Relaxed structures: HfCo2P2

One point defect at a time was put into HfCo2P2: Co vacancy; Hf vacancy; N interstitial. The perfect cell has 30 atoms. Its lattice was held, and the atoms relaxed.

HfCo2P2 (P-3m1), relaxed in r2SCAN+rVV10:
{"group": "P-3m1", "cell": {"a": 3.639, "c": 5.917}, "sites": [["Co", "2d", "1/3", "2/3", 0.3597], ["Hf", "1a", 0, 0, 0], ["P", "2d", "1/3", "2/3", 0.7288]]}

A neutral Co vacancy in HfCo2P2 (P-3m1), 30-atom cell, relaxed in r2SCAN:
{"group": "P31m", "cell": {"a": 6.319, "c": 11.862}, "sites": [["Co", "1a", 0, 0, 0.3189], ["Co", "2b", "1/3", "2/3", 0.3215], ["Co", "2b", "1/3", "2/3", 0.8188], ["Co", "3c", 0, 0.6617, 0.6792], ["Co", "3c", 0, 0.6666, 0.1804], ["Hf", "3c", 0, 0.3235, 0.5014], ["Hf", "3c", 0, 0.33, 0.9981], ["P", "1a", 0, 0, 0.1319], ["P", "1a", 0, 0, 0.6457], ["P", "2b", "1/3", "2/3", 0.1348], ["P", "2b", "1/3", "2/3", 0.6358], ["P", "3c", 0, 0.6662, 0.3641], ["P", "3c", 0, 0.6679, 0.8639]]}

A neutral Co vacancy in HfCo2P2 (P-3m1), 30-atom cell, relaxed in PBEsol:
{"group": "P31m", "cell": {"a": 6.29, "c": 11.806}, "sites": [["Co", "1a", 0, 0, 0.6809], ["Co", "2b", "1/3", "2/3", 0.1807], ["Co", "2b", "1/3", "2/3", 0.6784], ["Co", "3c", 0, 0.3332, 0.8198], ["Co", "3c", 0, 0.3383, 0.3212], ["Hf", "3c", 0, 0.6684, 0.0016], ["Hf", "3c", 0, 0.6763, 0.4985], ["P", "1a", 0, 0, 0.3532], ["P", "1a", 0, 0, 0.8684], ["P", "2b", "1/3", "2/3", 0.3648], ["P", "2b", "1/3", "2/3", 0.8654], ["P", "3c", 0, 0.3274, 0.1368], ["P", "3c", 0, 0.3339, 0.6353]]}

A neutral Co vacancy in HfCo2P2 (P-3m1), 30-atom cell, relaxed in r2SCAN+rVV10:
{"group": "P31m", "cell": {"a": 6.303, "c": 11.834}, "sites": [["Co", "1a", 0, 0, 0.3189], ["Co", "2b", "1/3", "2/3", 0.3214], ["Co", "2b", "1/3", "2/3", 0.8189], ["Co", "3c", 0, 0.6617, 0.6791], ["Co", "3c", 0, 0.6666, 0.1804], ["Hf", "3c", 0, 0.3237, 0.5014], ["Hf", "3c", 0, 0.3304, 0.9982], ["P", "1a", 0, 0, 0.1319], ["P", "1a", 0, 0, 0.6461], ["P", "2b", "1/3", "2/3", 0.1348], ["P", "2b", "1/3", "2/3", 0.6356], ["P", "3c", 0, 0.6662, 0.3643], ["P", "3c", 0, 0.6694, 0.8637]]}

A neutral Hf vacancy in HfCo2P2 (P-3m1), 30-atom cell, relaxed in r2SCAN:
{"group": "P-31m", "cell": {"a": 6.319, "c": 11.862}, "sites": [["Co", "6k", 0, 0.3325, 0.6801], ["Co", "6k", 0, 0.3337, 0.1802], ["Hf", "1b", 0, 0, 0.5], ["Hf", "2c", "1/3", "2/3", 0], ["Hf", "2d", "1/3", "2/3", 0.5], ["P", "6k", 0, 0.3288, 0.8659], ["P", "6k", 0, 0.334, 0.3639]]}

A neutral Hf vacancy in HfCo2P2 (P-3m1), 30-atom cell, relaxed in PBEsol:
{"group": "P-31m", "cell": {"a": 6.29, "c": 11.806}, "sites": [["Co", "6k", 0, 0.3314, 0.6809], ["Co", "6k", 0, 0.3379, 0.1793], ["Hf", "1b", 0, 0, 0.5], ["Hf", "2c", "1/3", "2/3", 0], ["Hf", "2d", "1/3", "2/3", 0.5], ["P", "6k", 0, 0.3237, 0.8676], ["P", "6k", 0, 0.3349, 0.364]]}

A neutral Hf vacancy in HfCo2P2 (P-3m1), 30-atom cell, relaxed in r2SCAN+rVV10:
{"group": "P-31m", "cell": {"a": 6.303, "c": 11.834}, "sites": [["Co", "6k", 0, 0.3322, 0.6804], ["Co", "6k", 0, 0.3346, 0.18], ["Hf", "1b", 0, 0, 0.5], ["Hf", "2c", "1/3", "2/3", 0], ["Hf", "2d", "1/3", "2/3", 0.5], ["P", "6k", 0, 0.3273, 0.8665], ["P", "6k", 0, 0.3342, 0.3639]]}

A neutral N interstitial in HfCo2P2 (P-3m1), 30-atom cell, relaxed in r2SCAN:
31
Lattice="0 6.3194 0 -5.4728 3.1597 0 0 0 11.8619" pbc="T T T"
P -3.656 4.202 1.54
P -5.438 7.362 1.54
P -1.811 1.063 1.57
Co -1.811 5.263 1.941
Co -3.624 2.098 2.083
Co -5.47 5.258 2.083
Co -1.811 1.128 3.746
Co -3.791 4.148 3.706
Co -5.303 7.307 3.706
P -1.811 4.803 3.984
P -3.624 2.14 4.306
P -5.47 5.3 4.306
N -1.811 6.052 5.028
Hf -5.441 3.237 5.968
Hf -1.811 3.175 5.977
Hf -3.653 6.396 5.968
P -1.811 1.149 7.602
P -3.574 4.271 7.573
P -0.047 4.27 7.573
Co -3.688 2.155 8.08
Co -5.405 5.315 8.08
Co -1.811 5.362 8.138
Co -1.811 1.091 9.768
Co -3.628 4.248 9.75
Co -5.466 7.408 9.75
P -3.639 2.138 10.25
P -5.454 5.297 10.25
P -1.811 5.296 10.276
Hf -5.455 3.181 11.833
Hf -1.811 3.159 11.835
Hf -3.639 6.341 11.833

A neutral N interstitial in HfCo2P2 (P-3m1), 30-atom cell, relaxed in PBEsol:
31
Lattice="0 6.2899 0 -5.4472 3.145 0 0 0 11.8061" pbc="T T T"
P -3.637 4.187 1.53
P -5.414 7.332 1.53
P -1.802 1.072 1.556
Co -1.802 5.255 1.913
Co -3.609 2.093 2.077
Co -5.443 5.238 2.077
Co -1.802 1.085 3.734
Co -3.789 4.128 3.694
Co -5.263 7.273 3.694
P -1.802 4.762 3.938
P -3.588 2.13 4.293
P -0.016 2.13 4.293
N -1.802 5.986 5.022
Hf -5.412 3.217 5.937
Hf -1.802 3.173 5.946
Hf -3.639 6.362 5.937
P -3.558 4.25 7.537
P -0.046 4.25 7.537
P -1.802 1.145 7.554
Co -3.669 2.144 8.041
Co -5.382 5.289 8.041
Co -1.802 5.34 8.099
Co -1.802 1.089 9.72
Co -3.612 4.231 9.708
Co -5.439 7.376 9.708
P -3.621 2.131 10.208
P -5.431 5.276 10.208
P -1.802 5.276 10.236
Hf -1.802 3.149 11.778
Hf -5.426 3.173 11.778
Hf -3.626 6.318 11.778

A neutral N interstitial in HfCo2P2 (P-3m1), 30-atom cell, relaxed in r2SCAN+rVV10:
31
Lattice="0 6.3035 0 -5.4589 3.1517 0 0 0 11.8344" pbc="T T T"
P -3.647 4.193 1.535
P -5.424 7.345 1.535
P -1.806 1.063 1.563
Co -1.806 5.254 1.935
Co -3.615 2.094 2.079
Co -5.456 5.246 2.079
Co -1.806 1.115 3.736
Co -3.784 4.137 3.698
Co -5.287 7.289 3.698
P -1.806 4.79 3.971
P -3.611 2.134 4.298
P -0.001 2.134 4.298
N -1.806 6.03 5.025
Hf -5.422 3.226 5.954
Hf -1.806 3.168 5.962
Hf -3.649 6.378 5.954
P -1.806 1.146 7.581
P -3.564 4.26 7.554
P -0.048 4.26 7.554
Co -3.679 2.15 8.063
Co -5.392 5.302 8.063
Co -1.806 5.35 8.119
Co -1.806 1.089 9.745
Co -3.619 4.238 9.728
Co -5.452 7.39 9.728
P -3.63 2.133 10.228
P -5.441 5.285 10.228
P -1.806 5.283 10.254
Hf -5.44 3.174 11.806
Hf -1.806 3.153 11.807
Hf -3.63 6.326 11.806
